Relaxed structures: AgAlO2

In AgAlO2, one Al atom in 8 was replaced by Zn, Cd or Pb. All runs used one cell of 32 atoms, in which the atoms and the lattice relaxed.

AgAlO2 (Pna21), relaxed in HISS:
{"group": "Pna2_1", "cell": {"a": 5.434, "b": 6.944, "c": 5.377}, "sites": [["Ag", "4a", 0.0588, 0.8721, 0.4982], ["Al", "4a", 0.0606, 0.3752, 0.4959], ["O", "4a", 0.0311, 0.4293, 0.1789], ["O", "4a", 0.1297, 0.8229, 0.0622]]}

Zn substituting for Al in AgAlO2 (Pna21), 1 in 8, spin-polarized, relaxed in r2SCAN:
32
Lattice="5.4377 -0.0504 5.4192 -5.4262 0.0817 5.4076 -5.348 -6.9075 -0.025" pbc="T T T"
O -1.986 -4.711 2.241
O -4.713 -5.695 2.456
Ag -2.907 -2.584 2.643
Al -3.009 -6.075 2.696
Al -5.724 -4.278 2.789
Ag -0.36 -1.008 2.791
O -2.724 -6.453 4.394
O -8.293 -6.362 4.391
O -0.254 -4.09 4.41
O -5.633 -3.909 4.514
O 2.257 -2.322 4.989
O -3.347 -2.234 5.048
O -5.991 -1.075 5.123
O -0.683 -1.007 5.06
Ag -7.955 -4.282 5.303
Ag -2.387 -4.328 5.342
Ag -4.931 -5.954 5.413
Zn 0.378 -2.584 5.447
Al -5.047 -2.534 5.441
Al 3.163 -0.882 5.428
Al -2.388 -0.793 5.412
Ag 0.398 -5.957 5.506
O 2.881 -0.496 7.124
O -2.63 -0.442 7.118
O -5.183 -2.917 7.156
O 0.306 -2.923 7.352
O -4.685 -5.686 7.741
O -1.959 -4.663 7.744
Al -2.99 -6.049 8.091
Al -5.732 -4.302 8.092
Ag -2.933 -2.519 8.12
Ag -0.323 -0.902 8.092

Zn substituting for Al in AgAlO2 (Pna21), 1 in 8, spin-polarized, relaxed in PBEsol:
32
Lattice="5.4186 -0.0627 5.4099 -5.4276 0.1232 5.4189 -5.3038 -6.8078 -0.034" pbc="T T T"
O -1.985 -4.623 2.198
O -4.718 -5.646 2.446
Ag -2.865 -2.549 2.635
Al -2.998 -5.994 2.676
Al -5.707 -4.2 2.778
Ag -0.391 -1.058 2.829
O -2.7 -6.343 4.388
O -8.243 -6.218 4.392
O -0.278 -4.044 4.42
O -5.643 -3.842 4.518
O 2.259 -2.307 4.978
O -3.317 -2.19 5.027
O -5.958 -0.987 5.13
O -0.642 -0.934 5.062
Ag -7.959 -4.181 5.25
Ag -2.417 -4.255 5.279
Ag -4.846 -5.805 5.436
Al -5.024 -2.464 5.439
Zn 0.383 -2.539 5.45
Al 3.17 -0.87 5.43
Al -2.358 -0.749 5.418
Ag 0.446 -5.847 5.525
O 2.87 -0.504 7.134
O -2.624 -0.423 7.132
O -5.141 -2.823 7.168
O 0.357 -2.852 7.36
O -4.698 -5.611 7.743
O -1.96 -4.561 7.674
Al -2.986 -5.947 8.07
Al -5.729 -4.205 8.1
Ag -2.913 -2.475 8.145
Ag -0.387 -0.906 8.128

Zn substituting for Al in AgAlO2 (Pna21), 1 in 8, spin-polarized, relaxed in r2SCAN+rVV10:
32
Lattice="5.4028 -0.0546 5.4015 -5.3923 0.0899 5.3908 -5.306 -6.8863 -0.0272" pbc="T T T"
O -1.979 -4.694 2.221
O -4.693 -5.688 2.453
Ag -2.871 -2.574 2.634
Al -2.988 -6.06 2.685
Al -5.689 -4.262 2.777
Ag -0.346 -1.019 2.786
O -2.695 -6.431 4.38
O -8.232 -6.332 4.379
O -0.254 -4.076 4.396
O -5.607 -3.892 4.499
O 2.253 -2.32 4.969
O -3.312 -2.228 5.02
O -0.661 -0.989 5.048
O -5.937 -1.054 5.106
Ag -7.914 -4.263 5.28
Ag -2.379 -4.319 5.324
Ag -4.886 -5.917 5.399
Zn 0.38 -2.573 5.429
Al -5.008 -2.519 5.419
Al 3.149 -0.88 5.412
Al -2.365 -0.784 5.394
Ag 0.397 -5.931 5.497
O -5.139 -2.903 7.131
O 2.863 -0.5 7.106
O -2.619 -0.441 7.097
O 0.316 -2.915 7.329
O -4.664 -5.675 7.717
O -1.953 -4.643 7.704
Al -2.971 -6.033 8.062
Al -5.696 -4.283 8.064
Ag -2.904 -2.509 8.094
Ag -0.323 -0.905 8.07

Zn substituting for Al in AgAlO2 (Pna21), 1 in 8, spin-polarized, relaxed in HSE06:
32
Lattice="5.4569 -0.0446 5.4141 -5.489 0.0917 5.4465 -5.3854 -6.8933 -0.0137" pbc="T T T"
O -1.969 -4.729 2.208
O -4.724 -5.624 2.495
Al -3.025 -6.057 2.707
Ag -2.951 -2.633 2.693
Al -5.783 -4.244 2.82
Ag -0.344 -0.993 2.792
O -2.777 -6.474 4.404
O -8.304 -6.259 4.449
O -0.164 -4.106 4.394
O -5.825 -3.874 4.57
O -3.454 -2.188 5.041
O 2.293 -2.379 5.083
O -0.76 -1.047 5.057
Ag -8.055 -4.235 5.187
O -6.076 -1.048 5.193
Ag -4.979 -5.978 5.418
Ag -2.354 -4.273 5.368
Al -2.439 -0.787 5.434
Ag 0.392 -5.943 5.55
Zn 0.319 -2.578 5.497
Al -5.133 -2.506 5.482
Al 3.171 -0.874 5.464
O -2.721 -0.429 7.131
O -5.239 -2.914 7.186
O 2.891 -0.493 7.154
O 0.246 -2.886 7.397
O -4.711 -5.67 7.754
O -1.996 -4.64 7.764
Al -3.025 -6.028 8.1
Al -5.778 -4.305 8.117
Ag -3.033 -2.494 8.141
Ag -0.374 -0.849 8.147

Zn substituting for Al in AgAlO2 (Pna21), 1 in 8, spin-polarized, relaxed in HISS:
32
Lattice="5.432 -0.0356 5.3777 -5.4717 0.0781 5.4177 -5.3789 -6.8813 -0.0069" pbc="T T T"
O -1.975 -4.715 2.191
O -4.716 -5.61 2.479
Al -3.024 -6.041 2.695
Ag -2.97 -2.62 2.688
Al -5.775 -4.241 2.803
Ag -0.335 -0.965 2.762
O -2.789 -6.459 4.387
O -8.28 -6.234 4.447
O -0.16 -4.1 4.368
O -5.825 -3.877 4.55
O -3.453 -2.185 5.014
O -0.769 -1.059 5.018
O 2.289 -2.389 5.08
Ag -7.998 -4.227 5.166
O -6.068 -1.07 5.157
Ag -4.981 -5.99 5.385
Ag -2.332 -4.261 5.35
Al 3.147 -0.874 5.431
Al -2.435 -0.791 5.403
Ag 0.356 -5.959 5.508
Zn 0.309 -2.574 5.459
Al -5.124 -2.513 5.451
O -5.233 -2.917 7.148
O 2.885 -0.486 7.117
O -2.705 -0.436 7.096
O 0.22 -2.881 7.348
O -4.707 -5.664 7.706
O -2.012 -4.626 7.733
Al -3.031 -6.015 8.061
Al -5.771 -4.305 8.073
Ag -3.052 -2.494 8.082
Ag -0.384 -0.841 8.099

Cd substituting for Al in AgAlO2 (Pna21), 1 in 8, relaxed in r2SCAN:
32
Lattice="5.5363 -0.1026 5.4838 -5.4643 0.0876 5.4129 -5.3792 -6.886 -0.026" pbc="T T T"
O -1.962 -4.737 2.223
O -4.702 -5.666 2.555
Al -2.99 -6.08 2.726
Ag -2.891 -2.611 2.671
Ag -0.416 -1.01 2.731
Al -5.757 -4.273 2.894
O -2.64 -6.484 4.408
O -8.481 -6.358 4.36
O -0.299 -4.271 4.422
O -5.695 -3.926 4.624
O 2.499 -2.382 4.897
O -0.77 -0.865 4.962
O -3.367 -2.259 5.084
O -5.973 -1.038 5.216
Ag -7.993 -4.295 5.325
Ag -4.857 -5.968 5.437
Ag -2.406 -4.347 5.37
Al -2.463 -0.762 5.39
Cd 0.435 -2.564 5.501
Al -5.071 -2.535 5.505
Al 3.295 -0.925 5.456
Ag 0.506 -5.928 5.694
O 2.907 -0.555 7.14
O -2.667 -0.449 7.112
O -5.175 -2.922 7.228
O 0.378 -2.92 7.62
O -4.655 -5.69 7.719
O -1.874 -4.728 7.844
Ag -2.812 -2.563 8.021
Al -2.973 -6.085 8.124
Al -5.746 -4.346 8.098
Ag -0.295 -0.874 8.22

Cd substituting for Al in AgAlO2 (Pna21), 1 in 8, relaxed in PBEsol:
32
Lattice="5.5424 -0.1416 5.472 -5.4663 0.1067 5.3968 -5.345 -6.7812 -0.0155" pbc="T T T"
O -1.947 -4.675 2.208
O -4.702 -5.631 2.546
Ag -2.848 -2.6 2.629
Al -2.978 -6.016 2.739
Ag -0.448 -1.058 2.765
Al -5.739 -4.213 2.881
O -2.624 -6.374 4.438
O -8.435 -6.219 4.384
O -0.311 -4.247 4.449
O -5.714 -3.874 4.623
O 2.501 -2.378 4.827
O -3.354 -2.222 5.03
O -0.726 -0.819 4.968
O -5.959 -0.974 5.197
Ag -2.425 -4.255 5.315
Ag -7.992 -4.174 5.315
Al 3.307 -0.941 5.445
Al -2.43 -0.74 5.384
Ag -4.79 -5.825 5.453
Al -5.057 -2.478 5.491
Cd 0.46 -2.533 5.497
Ag 0.572 -5.832 5.712
O 2.904 -0.617 7.142
O -2.654 -0.481 7.12
O -5.128 -2.86 7.225
O 0.451 -2.899 7.614
O -4.651 -5.651 7.728
O -1.855 -4.675 7.793
Ag -2.724 -2.576 7.939
Al -2.955 -6.028 8.12
Al -5.729 -4.281 8.098
Ag -0.315 -0.912 8.222

Cd substituting for Al in AgAlO2 (Pna21), 1 in 8, relaxed in r2SCAN+rVV10:
32
Lattice="5.5074 -0.1169 5.463 -5.4321 0.0929 5.3885 -5.3366 -6.8582 -0.022" pbc="T T T"
O -1.947 -4.719 2.21
O -4.673 -5.655 2.557
Al -2.961 -6.064 2.722
Ag -2.85 -2.606 2.656
Ag -0.399 -1.012 2.715
Al -5.719 -4.257 2.884
O -2.603 -6.459 4.4
O -8.429 -6.325 4.351
O -0.286 -4.259 4.413
O -5.674 -3.912 4.612
O 2.493 -2.386 4.861
O -0.753 -0.85 4.936
O -3.336 -2.254 5.046
O -5.925 -1.022 5.198
Ag -7.96 -4.269 5.303
Ag -4.805 -5.932 5.418
Ag -2.383 -4.329 5.367
Al 3.282 -0.935 5.434
Al -2.443 -0.757 5.364
Al -5.034 -2.524 5.479
Cd 0.437 -2.548 5.486
Ag 0.504 -5.907 5.688
O 2.883 -0.581 7.116
O -2.649 -0.456 7.085
O -5.123 -2.91 7.201
O 0.395 -2.92 7.598
O -4.629 -5.683 7.69
O -1.857 -4.725 7.8
Ag -2.778 -2.57 7.972
Al -2.951 -6.079 8.095
Al -5.702 -4.329 8.069
Ag -0.303 -0.884 8.188

Pb substituting for Al in AgAlO2 (Pna21), 1 in 8, relaxed in r2SCAN:
32
Lattice="5.5561 -0.1094 5.5222 -5.4871 0.0505 5.4552 -5.4199 -6.9387 0.0033" pbc="T T T"
O -1.954 -4.761 2.322
O -4.695 -5.7 2.556
Ag -0.37 -0.931 2.633
Al -2.988 -6.122 2.774
Ag -2.867 -2.615 2.767
Al -5.787 -4.364 2.944
O -8.554 -6.446 4.403
O -2.671 -6.541 4.46
O -0.231 -4.275 4.468
O -5.703 -3.996 4.657
O 2.42 -2.395 4.944
O -0.834 -0.925 4.915
O -3.415 -2.29 5.132
O -6.063 -1.146 5.236
Al -2.528 -0.788 5.426
Ag -4.92 -6.039 5.497
Ag -7.956 -4.411 5.486
Ag -2.427 -4.406 5.528
Al 3.269 -0.931 5.49
Al -5.107 -2.605 5.551
Pb 0.387 -2.574 5.594
Ag 0.469 -6.067 5.719
O 2.888 -0.592 7.179
O -2.639 -0.46 7.15
O -5.201 -2.979 7.28
O 0.345 -2.97 7.719
O -4.674 -5.752 7.794
O -1.876 -4.834 7.928
Ag -2.825 -2.636 8.061
Al -3.005 -6.172 8.208
Al -5.748 -4.4 8.161
Ag -0.348 -0.841 8.36

Pb substituting for Al in AgAlO2 (Pna21), 1 in 8, relaxed in PBEsol:
32
Lattice="5.5745 -0.1706 5.5258 -5.4738 0.0664 5.4269 -5.3723 -6.816 0.0166" pbc="T T T"
O -1.92 -4.701 2.319
O -4.677 -5.666 2.551
Ag -0.429 -0.975 2.639
Ag -2.812 -2.6 2.732
Al -2.959 -6.057 2.794
Al -5.753 -4.304 2.939
O -8.489 -6.281 4.42
O -2.628 -6.433 4.493
O -0.205 -4.256 4.505
O -5.708 -3.959 4.665
O 2.429 -2.411 4.871
O -0.78 -0.866 4.886
O -3.381 -2.261 5.063
O -6.032 -1.095 5.202
Al -2.485 -0.765 5.399
Ag -4.805 -5.899 5.521
Ag -2.387 -4.308 5.523
Ag -7.951 -4.249 5.516
Al -5.07 -2.559 5.531
Al 3.295 -0.968 5.478
Pb 0.415 -2.534 5.618
Ag 0.561 -5.988 5.75
O -2.602 -0.508 7.144
O 2.892 -0.671 7.178
O -5.119 -2.924 7.273
O 0.468 -2.975 7.749
O -4.644 -5.724 7.806
O -1.83 -4.781 7.892
Ag -2.72 -2.644 7.987
Al -2.96 -6.118 8.213
Al -5.697 -4.341 8.159
Ag -0.359 -0.911 8.341

Pb substituting for Al in AgAlO2 (Pna21), 1 in 8, relaxed in r2SCAN+rVV10:
32
Lattice="5.5305 -0.1297 5.5073 -5.45 0.0558 5.4284 -5.3726 -6.9047 0.0069" pbc="T T T"
O -1.93 -4.741 2.313
O -4.656 -5.687 2.556
Ag -0.354 -0.934 2.612
Ag -2.815 -2.606 2.748
Al -2.952 -6.103 2.771
Al -5.74 -4.347 2.938
O -8.497 -6.405 4.392
O -2.625 -6.515 4.454
O -0.207 -4.263 4.464
O -5.677 -3.988 4.651
O 2.402 -2.399 4.914
O -0.817 -0.911 4.876
O -3.377 -2.289 5.095
O -6.014 -1.137 5.21
Al -2.506 -0.782 5.396
Ag -4.862 -6.011 5.481
Ag -7.926 -4.369 5.471
Ag -2.397 -4.386 5.519
Al -5.064 -2.596 5.525
Al 3.257 -0.947 5.47
Pb 0.382 -2.558 5.593
Ag 0.472 -6.048 5.715
O -2.61 -0.47 7.122
O 2.87 -0.619 7.157
O -5.138 -2.965 7.254
O 0.383 -2.976 7.713
O -4.636 -5.742 7.767
O -1.847 -4.828 7.891
Ag -2.779 -2.639 8.02
Al -5.691 -4.381 8.133
Al -2.971 -6.162 8.183
Ag -0.343 -0.857 8.326
